Relaxed structures: KMgSb

In KMgSb, every K atom was replaced by Na or Ag. Each began in the structure of KMgSb, and the atoms and the lattice relaxed within its symmetry.

NaMgSb (P4/nmm), relaxed in PBE (VASP):
{"group": "P4/nmm", "origin": 2, "cell": {"a": 4.656, "c": 7.705}, "sites": [["Mg", "2a", 0.25, 0.75, 0], ["Na", "2c", 0.25, 0.25, 0.3569], ["Sb", "2c", 0.25, 0.25, 0.7725]]}

AgMgSb (P4/nmm), relaxed in PBE (VASP):
{"group": "P4/nmm", "origin": 2, "cell": {"a": 4.456, "c": 6.895}, "sites": [["Ag", "2c", 0.25, 0.25, 0.2874], ["Mg", "2a", 0.25, 0.75, 0], ["Sb", "2c", 0.25, 0.25, 0.7085]]}

AgMgSb (P4/nmm), held on the lattice of KMgSb, relaxed in PBE (VASP):
{"group": "P4/nmm", "origin": 2, "cell": {"a": 4.842, "c": 8.342}, "sites": [["Ag", "2c", 0.25, 0.25, 0.1797], ["Mg", "2a", 0.25, 0.75, 0], ["Sb", "2c", 0.25, 0.25, 0.7893]]}
